Relaxed structures: ZrTiO4

In ZrTiO4, every Ti atom was replaced by Si, Ge or Hf. Each began in the structure of ZrTiO4, and the atoms and the lattice relaxed within its symmetry.

ZrHfO4 (Cmmm), held on the lattice of ZrTiO4, relaxed in PBE (VASP):
{"group": "Cmmm", "cell": {"a": 6.708, "b": 6.779, "c": 3.133}, "sites": [["Hf", "2b", 0, 0.5, 0], ["O", "4g", 0.1978, 0, 0], ["O", "4j", 0, 0.3045, 0.5], ["Zr", "2d", 0, 0, 0.5]]}
